Computed properties of Mg2CdZnSe4 (P4mm)

Mg2CdZnSe4 was modelled from Mg2CdZnO4 (P4mm; itself made from Mg3ZnO4 by substitution) by replacing O by Se.

Method
We optimised the atoms and lattice with plane-wave PBEsol in Quantum ESPRESSO, keeping the symmetry. We then ran mBJ (VASP) on the result. For comparison we relaxed it with RPBE+D3+U (VASP; U = 5 eV on Zn d) and the machine-learned potential MACE-MPA-0.

Computing times, on virtual CPUs of a shared server
Method | k-points | One run
PBEsol (Quantum ESPRESSO) | 7×7×3 | 3 min on 2 CPUs
RPBE+D3+U (VASP) | 7×7×3 | not given
mBJ (VASP) | 7×7×3 | not given
MACE-MPA-0 | n/a | under 1 s on 1 CPU
One run is the wall time to compute the 8-atom cell from scratch, at fixed geometry with those k-points, plus any analysis of its bands, orbitals and charges, which differs between methods.

A machine-learned potential finds that this structure, once disturbed, distorts and gains at least 134 meV per atom.

Structure
The crystal is tetragonal (P4mm). Its primitive cell in extended XYZ format, in Å:
8
Lattice="3.8631 0 0 0 3.8631 0 0 0 10.9321" pbc="T T T"
Se 0 0 2.673
Se 1.932 1.932 0.042
Se 0 0 8.27
Se 1.932 1.932 5.408
Mg 0 0 5.444
Mg 1.932 1.932 2.702
Zn 0 0 0.036
Cd 1.932 1.932 8.222

Mg has 6 Se at 2.66 to 2.83 Å; Zn has 6 Se at 2.64 to 2.73 Å; Cd has 6 Se at 2.73 to 2.81 Å.

Properties
Band gap (eV): PBEsol gives 0.00, mBJ gives 1.18, RPBE+D3+U gives 0.23
Formation energy (eV/atom): PBEsol gives −0.821, MACE-MPA-0 gives −0.829
Volume per atom (Å³): PBEsol gives 20.39, RPBE+D3+U gives 20.96, MACE-MPA-0 gives 21.35
Harmonic-mean hole mass (m_e): mBJ gives 0.51
Highest TO phonon at Γ (cm⁻¹): MACE-MPA-0 gives 227

It has no band gap in PBEsol. Local-orbital PBEsol in the program CP2K has no result, as it failed a test of convergence.

Stability
At 0 K, PBEsol in the program VASP finds it unstable, with imaginary vibration at the zone centre (down to 62i cm⁻¹).